Relaxed structures: Ba2ZrTiO6

In Ba2ZrTiO6 at 5 GPa, every Zr atom was replaced by Sn or Pb. Each began in the structure of Ba2ZrTiO6, and the atoms and the lattice relaxed at 5 GPa within its symmetry.

Ba2ZrTiO6 (Fm-3m), at 5 GPa, relaxed in r2SCAN (VASP):
{"group": "Fm-3m", "cell": {"a": 8.121}, "sites": [["Ba", "8c", 0.25, 0.25, 0.25], ["O", "24e", 0, 0, 0.2427], ["Ti", "4a", 0, 0, 0], ["Zr", "4b", 0, 0, 0.5]]}

Ba2SnTiO6 (Fm-3m), at 5 GPa, relaxed in r2SCAN (VASP):
{"group": "Fm-3m", "cell": {"a": 8.057}, "sites": [["Ba", "8c", 0.25, 0.25, 0.25], ["O", "24e", 0, 0, 0.2441], ["Sn", "4b", 0, 0, 0.5], ["Ti", "4a", 0, 0, 0]]}

Ba2SnTiO6 (Fm-3m), at 5 GPa, relaxed in PBE (VASP):
{"group": "Fm-3m", "cell": {"a": 8.112}, "sites": [["Ba", "8c", 0.25, 0.25, 0.25], ["O", "24e", 0, 0, 0.2436], ["Sn", "4b", 0, 0, 0.5], ["Ti", "4a", 0, 0, 0]]}

Ba2PbTiO6 (Fm-3m), at 5 GPa, relaxed in r2SCAN (VASP):
{"group": "Fm-3m", "cell": {"a": 8.193}, "sites": [["Ba", "8c", 0.25, 0.25, 0.25], ["O", "24e", 0, 0, 0.2385], ["Pb", "4b", 0, 0, 0.5], ["Ti", "4a", 0, 0, 0]]}

Ba2PbTiO6 (Fm-3m), at 5 GPa, relaxed in PBE (VASP):
{"group": "Fm-3m", "cell": {"a": 8.25}, "sites": [["Ba", "8c", 0.25, 0.25, 0.25], ["O", "24e", 0, 0, 0.238], ["Pb", "4b", 0, 0, 0.5], ["Ti", "4a", 0, 0, 0]]}
